Relaxed structures: Ti2IrSi2

Films of Ti2IrSi2 with (010) faces were cut to different thicknesses. Each has the bulk's composition, and bare surfaces. Indices refer to the conventional cell of the ordered crystal (C2/m). The in-plane lattice was held at the bulk's, and all atoms relaxed.

Ti2IrSi2 (C2/m), relaxed in PBEsol:
{"group": "C2/m", "cell": {"a": 9.686, "b": 3.853, "c": 8.92, "beta": 117.85}, "sites": [["Ir", "4i", 0.2184, 0.5, 0.8659], ["Si", "4i", 0.0317, 0.5, 0.3832], ["Si", "4i", 0.1342, 0.5, 0.0801], ["Ti", "4i", 0.0086, 0, 0.1803], ["Ti", "4i", 0.1791, 0, 0.5984]]}

The (010) surface of Ti2IrSi2 (C2/m), 3.9 Å film, relaxed in r2SCAN:
20
Lattice="9.6545 -0.0135 0 -4.0948 8.0094 0 0 0 14.9265" pbc="T T F"
Si 1.103 0.612 6.063
Si 4.457 7.384 6.063
Si 8.023 2.874 6.391
Si -2.463 5.122 6.391
Ir 0.764 2.96 6.689
Ir 4.796 5.036 6.689
Ti 6.383 0.72 6.927
Ti 3.502 2.816 6.891
Ti 2.058 5.18 6.891
Ti -0.823 7.276 6.927
Ti 8.933 1.169 8.036
Ti 6.052 3.265 8
Ti -0.492 4.731 8
Ti -3.373 6.827 8.036
Ir 2.016 1.038 8.238
Ir 3.544 6.958 8.238
Si 4.411 1.111 8.535
Si 1.148 6.885 8.535
Si 1.677 3.386 8.864
Si 3.883 4.61 8.864

The (010) surface of Ti2IrSi2 (C2/m), 3.9 Å film, relaxed in PBEsol:
20
Lattice="9.6258 -0.001 0 -4.0723 7.9363 0 0 0 14.9265" pbc="T T F"
Si 1.1 0.585 6.068
Si 4.453 7.35 6.068
Si 7.999 2.829 6.369
Si -2.445 5.107 6.369
Ir 0.766 2.934 6.683
Ir 4.787 5.002 6.683
Ti 6.335 0.706 6.948
Ti 3.502 2.794 6.858
Ti 2.051 5.142 6.858
Ti -0.782 7.23 6.948
Ti 6.067 3.261 7.979
Ti -0.514 4.674 7.979
Ti 8.9 1.173 8.069
Ti -3.347 6.762 8.069
Ir 2.011 1.034 8.243
Ir 3.543 6.901 8.243
Si 4.404 1.138 8.557
Si 1.15 6.797 8.557
Si 1.677 3.383 8.858
Si 3.877 4.553 8.858

The (010) surface of Ti2IrSi2 (C2/m), 5.8 Å film, relaxed in r2SCAN:
30
Lattice="9.6545 -0.0135 0 -4.0948 8.0094 0 0 0 16.8531" pbc="T T F"
Si 0.961 0.781 6.163
Si 4.599 7.215 6.163
Si 7.907 2.822 6.509
Ir 0.625 3.142 6.469
Ir 4.935 4.854 6.469
Si -2.348 5.174 6.509
Ti 3.336 2.615 6.657
Ti 2.224 5.381 6.657
Ti 6.429 0.61 6.897
Ti -0.869 7.386 6.897
Ir 2.026 0.911 8.427
Si 4.528 1.216 8.427
Ti -0.661 1.41 8.427
Ti 6.217 3.36 8.427
Si 1.694 3.54 8.427
Si 3.866 4.456 8.427
Ti -0.657 4.636 8.427
Ti 6.22 6.586 8.427
Si 1.032 6.78 8.427
Ir 3.533 7.085 8.427
Ti 6.429 0.61 9.956
Ti -0.869 7.386 9.956
Ti 3.336 2.615 10.196
Ti 2.224 5.381 10.196
Si 7.907 2.822 10.344
Si -2.348 5.174 10.344
Ir 0.625 3.142 10.384
Ir 4.935 4.854 10.384
Si 0.961 0.781 10.69
Si 4.599 7.215 10.69

The (010) surface of Ti2IrSi2 (C2/m), 5.8 Å film, relaxed in PBEsol:
30
Lattice="9.6258 -0.001 0 -4.0723 7.9363 0 0 0 16.8531" pbc="T T F"
Si 0.959 0.791 6.181
Si 4.595 7.144 6.181
Si 7.872 2.789 6.512
Ir 0.601 3.157 6.451
Ir 4.953 4.778 6.451
Si -2.318 5.146 6.512
Ti 3.325 2.605 6.656
Ti 2.229 5.33 6.656
Ti 6.407 0.621 6.906
Ti -0.854 7.314 6.906
Ir 2.013 0.931 8.427
Si 4.511 1.215 8.427
Ti -0.674 1.384 8.427
Ti 6.205 3.339 8.427
Si 1.686 3.498 8.427
Si 3.867 4.438 8.427
Ti -0.651 4.596 8.427
Ti 6.227 6.551 8.427
Si 1.042 6.72 8.427
Ir 3.54 7.004 8.427
Ti 6.407 0.621 9.947
Ti -0.854 7.314 9.947
Ti 3.325 2.605 10.197
Ti 2.229 5.33 10.197
Si 7.872 2.789 10.341
Si -2.318 5.146 10.341
Ir 0.601 3.157 10.402
Ir 4.953 4.778 10.402
Si 0.959 0.791 10.672
Si 4.595 7.144 10.672

The (010) surface of Ti2IrSi2 (C2/m), 7.7 Å film, relaxed in r2SCAN:
40
Lattice="9.6545 -0.0135 0 -4.0948 8.0094 0 0 0 18.7796" pbc="T T F"
Si 1.007 0.654 5.979
Si 4.552 7.342 5.979
Si 8.017 2.879 6.529
Si -2.458 5.117 6.529
Ir 0.714 2.929 6.611
Ir 4.846 5.067 6.611
Ti 3.589 2.825 6.697
Ti 1.97 5.171 6.697
Ti 6.435 0.687 6.903
Ti -0.876 7.309 6.903
Ir 2.099 1.035 8.172
Ir 3.46 6.961 8.172
Si 4.52 1.179 8.445
Si 1.04 6.817 8.445
Ti -0.727 1.421 8.455
Ti 6.191 3.322 8.475
Ti -0.631 4.673 8.475
Ti -3.368 6.589 8.455
Si 1.719 3.465 8.585
Si 3.841 4.531 8.585
Si 1.061 0.533 10.194
Si 4.498 7.463 10.194
Ti 6.243 0.662 10.305
Ti 3.507 2.577 10.325
Si 7.915 2.805 10.335
Si -2.355 5.19 10.335
Ti 2.053 5.419 10.325
Ti -0.683 7.334 10.305
Ir 0.68 2.963 10.608
Ir 4.879 5.033 10.608
Ti 5.999 3.298 11.877
Ti -0.439 4.698 11.877
Ti 8.845 1.16 12.083
Ti -3.285 6.836 12.083
Ir 2.066 1.069 12.169
Ir 3.494 6.927 12.169
Si 4.417 1.106 12.251
Si 1.143 6.89 12.251
Si 1.773 3.344 12.801
Si 3.787 4.652 12.801

The (010) surface of Ti2IrSi2 (C2/m), 7.7 Å film, relaxed in PBEsol:
40
Lattice="9.6258 -0.001 0 -4.0723 7.9363 0 0 0 18.7796" pbc="T T F"
Si 1.041 0.595 6.02
Si 4.512 7.34 6.02
Si 7.981 2.84 6.533
Si -2.427 5.096 6.533
Ir 0.711 2.895 6.601
Ir 4.842 5.041 6.601
Ti 3.593 2.803 6.696
Ti 1.961 5.133 6.696
Ti 6.393 0.683 6.932
Ti -0.84 7.252 6.932
Ir 2.103 1.055 8.2
Ir 3.45 6.881 8.2
Ti -0.708 1.384 8.429
Ti 6.262 6.551 8.429
Si 4.511 1.192 8.478
Ti 6.184 3.315 8.461
Ti -0.63 4.62 8.461
Si 1.042 6.743 8.478
Si 1.713 3.454 8.578
Si 3.84 4.481 8.578
Si 1.064 0.513 10.202
Si 4.49 7.422 10.202
Ti 6.219 0.652 10.319
Si 7.892 2.774 10.302
Si -2.338 5.161 10.302
Ti -0.665 7.284 10.319
Ti 3.485 2.584 10.351
Ti 2.069 5.352 10.351
Ir 0.673 2.913 10.58
Ir 4.88 5.022 10.58
Ti 6.009 3.283 11.848
Ti -0.456 4.652 11.848
Ti 8.81 1.164 12.084
Ti -3.257 6.771 12.084
Ir 2.066 1.073 12.179
Si 4.422 1.127 12.247
Si 1.132 6.808 12.247
Ir 3.488 6.862 12.179
Si 1.735 3.372 12.76
Si 3.818 4.563 12.76
